Crystal record: MgZn6O7 (I-4m2)

The starting structure is that of ZnO (F-43m), with 1/7 of the Zn replaced by Mg in one ordered arrangement.

How was it computed?
r2SCAN: meta-GGA DFT (our DFT code), gave the structure
PBEsol: plane-wave DFT (our DFT code), relaxed for itself
MACE-MPA-0: machine-learned potential, relaxed for itself

Computing times, on virtual CPUs of a shared AMD EPYC server
Method | k-points | One run
r2SCAN (our DFT code) | 7×7×7 | 1.7 min on 1 CPU
r2SCAN (VASP) | 7×7×7 | not given
PBEsol (our DFT code) | 7×7×7 | 52 s on 1 CPU
TM (VASP) | 7×7×7 | not given
r2SCAN+rVV10 (our DFT code) | 7×7×7 | 46 s on 1 CPU
HSE06 (our DFT code) | 4×4×4 | 78 s on 2 CPUs
HISS (our DFT code) | 4×4×4 | 68 s on 2 CPUs
HSE06 (VASP) | 4×4×4 | not given
MACE-MPA-0 | n/a | under 1 s on 1 CPU
One run is the wall time to compute the 14-atom cell from scratch, at fixed geometry with those k-points, plus any analysis of its bands, orbitals and charges, which differs between methods. Semilocal runs correct the energies, forces and stresses of HSE06 (our DFT code) and HISS (our DFT code) for a coarse k-mesh, and a single run's time leaves them out.

Where are the atoms?
The crystal is tetragonal (I-4m2). Its primitive cell in extended XYZ format, in Å:
14
Lattice="0 -3.2257 0 -3.2257 0 0 1.6128 -1.6128 -15.8741" pbc="T T T"
O 0 -1.613 -12.475
O -1.613 -3.226 -14.756
O -1.613 -3.226 -1.118
O 0 -1.613 -3.399
O -1.613 -3.226 -5.668
O 0 -1.613 -7.937
O -1.613 -3.226 -10.206
Mg -1.613 -1.613 0
Zn 0 -3.226 -11.341
Zn -1.613 -1.613 -13.612
Zn 0 -3.226 -2.263
Zn -1.613 -1.613 -4.533
Zn 0 -3.226 -6.802
Zn -1.613 -1.613 -9.072

Mg has 4 O at 1.96 Å; Zn has 4 O at 1.97 to 1.98 Å.

What does the calculation predict?
Property | r2SCAN | PBEsol | MACE-MPA-0
Formation energy (eV/atom) | −1.798 | −1.630 | −1.737
Bulk modulus (GPa) | n/a | 141 | 128
Shear modulus (GPa) | n/a | 41 | 43

What has been measured?
A sample of this composition has been made, with a cell that fits P63mc (Farmer et al., 2023).

What is known of its stability?
At 0 K, PBEsol finds no imaginary vibration at the zone centre.